Relaxed structures: Zr4BN2

In Zr4BN2, one N atom in 12 was replaced by C, O or F. All runs used one cell of 42 atoms, in which the atoms and the lattice relaxed.

Zr4BN2 (Cmcm), relaxed in r2SCAN:
{"group": "Cmcm", "cell": {"a": 3.325, "b": 10.737, "c": 11.184}, "sites": [["B", "4c", 0, 0.1079, 0.25], ["N", "8f", 0, 0.3649, 0.0636], ["Zr", "4a", 0, 0, 0], ["Zr", "4c", 0, 0.4445, 0.25], ["Zr", "8f", 0, 0.2705, 0.6153]]}

Zr4BN2 (Cmcm), relaxed in PBEsol:
{"group": "Cmcm", "cell": {"a": 3.292, "b": 10.658, "c": 11.086}, "sites": [["B", "4c", 0, 0.108, 0.25], ["N", "8f", 0, 0.3645, 0.0636], ["Zr", "4a", 0, 0, 0], ["Zr", "4c", 0, 0.4448, 0.25], ["Zr", "8f", 0, 0.2703, 0.6153]]}

Zr4BN2 (Cmcm), relaxed in HSE06:
{"group": "Cmcm", "cell": {"a": 3.313, "b": 10.686, "c": 11.129}, "sites": [["B", "4c", 0, 0.1087, 0.25], ["N", "8f", 0, 0.3651, 0.0636], ["Zr", "4a", 0, 0, 0], ["Zr", "4c", 0, 0.4447, 0.25], ["Zr", "8f", 0, 0.2703, 0.6148]]}

C substituting for N in Zr4BN2 (Cmcm), 1 in 12, relaxed in r2SCAN:
42
Lattice="4.9907 5.3805 -0.001 -4.9907 5.3805 -0.001 0 -0.002 11.1974" pbc="T T T"
C -3.327 3.922 0.694
N 0.007 3.921 0.71
N 3.32 3.921 0.71
Zr -1.659 2.471 1.29
Zr 1.664 2.467 1.295
Zr -0.005 7.851 1.289
B -0.006 1.165 2.828
Zr -3.327 4.802 2.82
Zr -0.001 4.783 2.803
Zr 3.328 4.783 2.803
B -1.658 6.546 2.827
B 1.664 6.532 2.822
Zr -1.665 2.471 4.314
Zr 1.664 2.473 4.312
Zr 0.002 7.851 4.313
N -3.327 3.919 4.897
N 0 3.927 4.891
N 3.327 3.927 4.891
Zr -0.002 0 5.596
Zr -1.662 5.38 5.595
Zr 1.664 5.38 5.596
N -3.327 6.836 6.309
N 0 6.832 6.307
N 3.327 6.832 6.307
Zr -0.002 2.907 6.889
Zr -1.662 8.288 6.888
Zr 1.664 8.289 6.887
B -1.662 4.224 8.385
B 1.664 4.219 8.401
Zr -3.327 5.976 8.389
Zr -0.004 5.967 8.39
Zr 3.331 5.967 8.39
B -0.002 9.605 8.384
Zr -0.003 2.904 9.902
Zr -1.661 8.285 9.901
Zr 1.664 8.279 9.884
N -3.327 6.85 10.479
N 0.004 6.838 10.48
N 3.323 6.838 10.48
Zr -4.987 5.376 11.185
Zr -1.667 5.376 11.185
Zr 1.664 5.373 11.182

C substituting for N in Zr4BN2 (Cmcm), 1 in 12, relaxed in PBEsol:
42
Lattice="4.9396 5.342 -0.0019 -4.9396 5.342 -0.0019 0 -0.0039 11.0979" pbc="T T T"
C -3.293 3.889 0.691
N 0.005 3.889 0.704
N 3.288 3.889 0.704
Zr -1.639 2.451 1.279
Zr 1.647 2.451 1.281
Zr -0.007 7.793 1.277
B -0.006 1.156 2.8
Zr -0.001 4.75 2.777
Zr 3.294 4.75 2.777
Zr -3.293 4.769 2.794
B -1.641 6.498 2.798
B 1.647 6.485 2.794
Zr -1.648 2.453 4.276
Zr 1.647 2.456 4.273
Zr 0.002 7.795 4.274
N -3.293 3.887 4.85
N -0.001 3.895 4.844
N 3.294 3.895 4.844
Zr -0.002 -0.001 5.548
Zr -1.645 5.341 5.547
Zr 1.647 5.341 5.544
N -3.293 6.789 6.253
N 0 6.786 6.252
N 3.293 6.786 6.252
Zr -0.001 2.885 6.827
Zr -1.645 8.227 6.825
Zr 1.647 8.227 6.826
B -1.645 4.193 8.312
B 1.647 4.187 8.327
Zr -3.293 5.929 8.315
Zr -0.003 5.922 8.314
Zr 3.296 5.922 8.314
B -0.002 9.535 8.31
Zr -0.003 2.881 9.814
Zr -1.644 8.223 9.812
Zr 1.647 8.218 9.793
N -3.293 6.798 10.385
N 0.005 6.791 10.384
N 3.288 6.791 10.384
Zr 0 -0.005 11.085
Zr -1.646 5.337 11.083
Zr 1.647 5.334 11.085

C substituting for N in Zr4BN2 (Cmcm), 1 in 12, relaxed in HSE06:
42
Lattice="4.9729 5.3548 -0.0003 -4.9729 5.3548 -0.0003 0 -0.0007 11.1468" pbc="T T T"
C -3.315 3.905 0.691
N 0.007 3.904 0.708
N 3.308 3.904 0.708
Zr -1.654 2.462 1.28
Zr 1.658 2.457 1.286
Zr -0.004 7.817 1.28
B -0.005 1.169 2.816
Zr -3.315 4.781 2.808
Zr -0.001 4.761 2.791
Zr 3.316 4.761 2.791
B -1.652 6.524 2.816
B 1.658 6.511 2.814
Zr -1.66 2.462 4.299
Zr 1.658 2.464 4.298
Zr 0.003 7.816 4.299
N -3.315 3.905 4.874
N 0.001 3.912 4.869
N 3.315 3.912 4.869
Zr -1.656 5.355 5.57
Zr 1.658 5.356 5.571
Zr 4.971 5.355 5.57
N -3.315 6.802 6.282
N -0.001 6.798 6.28
N 3.316 6.798 6.28
Zr -0.002 2.893 6.853
Zr -1.656 8.247 6.853
Zr 1.658 8.249 6.852
B -1.656 4.196 8.346
B -0.002 9.551 8.345
B 1.658 4.191 8.364
Zr -3.315 5.947 8.351
Zr -0.005 5.938 8.352
Zr 3.32 5.938 8.352
Zr 1.658 8.239 9.843
Zr -0.002 2.888 9.863
Zr -1.655 8.243 9.862
N -3.315 6.816 10.432
N 0.004 6.803 10.434
N 3.312 6.803 10.434
Zr 1.658 5.348 11.13
Zr -4.968 5.351 11.135
Zr -1.663 5.351 11.135

O substituting for N in Zr4BN2 (Cmcm), 1 in 12, relaxed in r2SCAN:
42
Lattice="4.9874 5.3673 -0.0001 -4.9874 5.3673 -0.0001 0 -0.0001 11.1734" pbc="T T T"
Zr -1.621 5.396 0.002
Zr 1.662 5.375 0.02
Zr 4.946 5.396 0.002
O -3.325 3.943 0.728
N -0.005 3.926 0.711
N 3.33 3.926 0.711
Zr -1.635 2.429 1.301
Zr 1.662 2.457 1.282
Zr -0.028 7.796 1.301
B 0.005 1.15 2.766
Zr -3.325 4.768 2.806
Zr 0.003 4.772 2.791
Zr 3.322 4.772 2.791
B -1.667 6.517 2.766
B 1.662 6.532 2.768
Zr -1.662 2.456 4.292
Zr 1.662 2.456 4.295
Zr 0 7.823 4.292
N -3.325 3.918 4.871
N 0.001 3.912 4.878
N 3.324 3.912 4.878
Zr -1.664 5.361 5.596
Zr 1.662 5.36 5.594
Zr 0.001 10.729 5.596
N -3.325 6.816 6.299
N 0.001 6.817 6.296
N 3.323 6.817 6.296
Zr 0.001 2.903 6.876
Zr -1.664 8.27 6.876
Zr 1.662 8.273 6.879
B -1.661 4.211 8.374
B 1.662 4.214 8.365
Zr -3.325 5.962 8.389
Zr 0.004 5.97 8.383
Zr 3.321 5.97 8.383
B -0.001 9.578 8.374
Zr 0.004 2.922 9.885
Zr -1.667 8.289 9.885
Zr 1.662 8.267 9.879
N -3.325 6.796 10.473
N -0.002 6.818 10.462
N 3.327 6.818 10.462

O substituting for N in Zr4BN2 (Cmcm), 1 in 12, relaxed in PBEsol:
42
Lattice="4.9382 5.3292 -0.0007 -4.9382 5.3292 -0.0007 0 -0.0015 11.0766" pbc="T T T"
Zr 1.646 5.333 0.013
O -3.292 3.908 0.722
N -0.003 3.892 0.705
N 3.295 3.892 0.705
Zr -1.621 2.417 1.288
Zr 1.646 2.439 1.273
Zr -0.025 7.746 1.287
B 0.004 1.145 2.748
B -1.65 6.474 2.747
B 1.646 6.485 2.747
Zr -3.292 4.74 2.781
Zr 0.002 4.742 2.766
Zr 3.29 4.742 2.766
Zr -1.646 2.443 4.254
Zr 1.646 2.442 4.258
Zr 0 7.772 4.254
N -3.292 3.888 4.83
N 0.001 3.881 4.834
N 3.291 3.881 4.834
Zr -1.647 5.326 5.544
Zr 1.646 5.325 5.541
Zr 0.001 10.655 5.543
N -3.292 6.772 6.244
N 0.001 6.773 6.241
N 3.291 6.773 6.241
Zr 0.001 2.881 6.815
Zr -1.647 8.21 6.815
Zr 1.646 8.211 6.818
B -1.645 4.177 8.308
B 1.646 4.181 8.297
Zr -3.292 5.916 8.314
Zr 0.004 5.922 8.309
Zr 3.289 5.922 8.309
B -0.001 9.507 8.307
Zr 0.004 2.895 9.8
Zr -1.65 8.224 9.799
Zr 1.646 8.203 9.796
N -3.292 6.754 10.378
N -0.003 6.768 10.371
N 3.295 6.768 10.371
Zr -1.611 5.349 11.072
Zr 4.903 5.349 11.072

O substituting for N in Zr4BN2 (Cmcm), 1 in 12, relaxed in HSE06:
42
Lattice="4.9762 5.3402 0.0011 -4.9762 5.3402 0.0011 0 0.0024 11.1121" pbc="T T T"
Zr 1.659 5.345 0.018
O -3.317 3.928 0.724
N -0.004 3.91 0.708
N 3.321 3.91 0.708
Zr -1.631 2.421 1.286
Zr 1.659 2.448 1.268
Zr -0.028 7.761 1.287
B 0.004 1.159 2.756
Zr -3.317 4.749 2.79
Zr 0.003 4.753 2.776
Zr 3.314 4.753 2.776
B -1.663 6.499 2.757
B 1.659 6.513 2.756
Zr -1.659 2.454 4.276
Zr 1.659 2.454 4.28
Zr 0 7.794 4.277
N -3.317 3.905 4.845
N 0 3.9 4.851
N 3.317 3.9 4.851
Zr -4.975 5.339 5.562
Zr -1.66 5.339 5.562
Zr 1.659 5.337 5.561
N -3.317 6.78 6.266
N 0.002 6.781 6.264
N 3.316 6.781 6.264
Zr 0.001 2.886 6.833
Zr -1.66 8.226 6.834
Zr 1.659 8.229 6.838
B -1.658 4.178 8.338
B 1.659 4.181 8.326
Zr -3.317 5.927 8.345
Zr 0.004 5.935 8.337
Zr 3.314 5.935 8.337
B -0.001 9.518 8.339
Zr 0.004 2.901 9.838
Zr -1.663 8.241 9.839
Zr 1.659 8.221 9.836
N -3.317 6.755 10.417
N -0.001 6.777 10.406
N 3.318 6.777 10.406
Zr -1.615 5.367 11.11
Zr 4.932 5.367 11.11

F substituting for N in Zr4BN2 (Cmcm), 1 in 12, relaxed in r2SCAN:
42
Lattice="4.9938 5.3758 -0.0044 -4.9938 5.3758 -0.0044 0 -0.0092 11.2046" pbc="T T T"
Zr 1.665 5.401 0.028
N -0.011 3.933 0.713
N 3.34 3.933 0.713
F -3.329 4.023 0.745
Zr -1.573 2.376 1.334
Zr 1.665 2.452 1.287
Zr -0.092 7.752 1.33
B 1.665 6.557 2.741
B 0.012 1.137 2.765
Zr 0.01 4.773 2.801
Zr 3.319 4.773 2.801
B -1.677 6.513 2.761
Zr -3.329 4.779 2.887
Zr -1.663 2.439 4.302
Zr 1.665 2.444 4.308
Zr -0.001 7.814 4.298
N -3.329 3.908 4.892
N 0.002 3.9 4.894
N 3.327 3.9 4.894
Zr 1.665 5.347 5.62
Zr -1.664 5.353 5.63
Zr -0.001 10.729 5.625
N -3.329 6.818 6.32
N 0.004 6.816 6.307
N 3.325 6.816 6.307
Zr 0.002 2.9 6.895
Zr -1.667 8.276 6.89
Zr 1.665 8.278 6.894
B -0.006 9.599 8.346
B -1.659 4.223 8.35
B 1.665 4.222 8.359
Zr -3.329 5.965 8.413
Zr 0.005 5.976 8.39
Zr 3.324 5.976 8.39
Zr 1.665 8.231 9.836
Zr 0.007 2.945 9.903
Zr -1.672 8.321 9.898
N -3.329 6.779 10.512
N 0.004 6.846 10.476
N 3.326 6.846 10.476
Zr -1.552 5.447 11.19
Zr 4.881 5.447 11.19

F substituting for N in Zr4BN2 (Cmcm), 1 in 12, relaxed in PBEsol:
42
Lattice="4.9459 5.3372 -0.0069 -4.9459 5.3372 -0.0069 0 -0.0143 11.103" pbc="T T T"
Zr 1.649 5.352 0.016
N -0.009 3.899 0.705
N 3.307 3.899 0.705
F -3.297 3.988 0.741
Zr -1.559 2.363 1.317
Zr 1.649 2.429 1.275
Zr -0.09 7.7 1.31
B 0.011 1.134 2.75
B -1.66 6.471 2.743
B 1.649 6.509 2.719
Zr 0.008 4.741 2.772
Zr 3.289 4.741 2.772
Zr -3.297 4.753 2.857
Zr -1.651 2.43 4.263
Zr 1.649 2.433 4.267
Zr 0.002 7.767 4.256
N -3.297 3.881 4.848
N 0.001 3.873 4.845
N 3.296 3.873 4.845
Zr -1.648 5.319 5.568
Zr 1.649 5.314 5.557
Zr -0.001 10.657 5.561
N 0.003 6.772 6.246
N 3.295 6.772 6.246
N -3.297 6.773 6.258
Zr 0.002 2.876 6.827
Zr -1.65 8.213 6.82
Zr 1.649 8.213 6.828
B -1.642 4.185 8.296
B 1.649 4.182 8.291
Zr -3.297 5.918 8.331
Zr 0.007 5.926 8.31
Zr 3.29 5.926 8.31
B -0.007 9.522 8.289
Zr 0.007 2.909 9.813
Zr -1.656 8.246 9.806
Zr 1.649 8.16 9.752
N -3.297 6.732 10.408
N 0.001 6.783 10.379
N 3.296 6.783 10.379
Zr -1.545 5.389 11.068
Zr 4.843 5.389 11.068

F substituting for N in Zr4BN2 (Cmcm), 1 in 12, relaxed in HSE06:
42
Lattice="4.9762 5.3478 -0.0063 -4.9762 5.3478 -0.0063 0 -0.0131 11.1584" pbc="T T T"
Zr 1.659 5.372 0.023
N -0.009 3.912 0.708
N 3.326 3.912 0.708
F -3.317 3.998 0.738
Zr -1.565 2.361 1.324
Zr 1.659 2.439 1.276
Zr -0.094 7.709 1.318
B 1.659 6.534 2.727
B 0.013 1.138 2.761
Zr 0.012 4.747 2.788
Zr 3.306 4.747 2.788
B -1.672 6.486 2.755
Zr -3.317 4.751 2.874
Zr -1.657 2.428 4.289
Zr 1.659 2.435 4.295
Zr -0.001 7.776 4.282
N -3.317 3.889 4.869
N 0.002 3.883 4.871
N 3.316 3.883 4.871
Zr -1.658 5.327 5.599
Zr 1.659 5.318 5.594
Zr 0 10.674 5.593
N -3.317 6.78 6.293
N 0.005 6.779 6.28
N 3.312 6.779 6.28
Zr 0.002 2.882 6.861
Zr -1.661 8.23 6.854
Zr 1.659 8.235 6.858
B -1.653 4.188 8.325
B 1.659 4.189 8.325
B -0.006 9.536 8.318
Zr -3.317 5.93 8.375
Zr 0.006 5.942 8.352
Zr 3.312 5.942 8.352
Zr 1.659 8.182 9.796
Zr 0.007 2.923 9.863
Zr -1.665 8.271 9.857
N 0.004 6.804 10.429
N 3.313 6.804 10.429
N -3.317 6.735 10.466
Zr -1.542 5.412 11.136
Zr 4.859 5.412 11.136
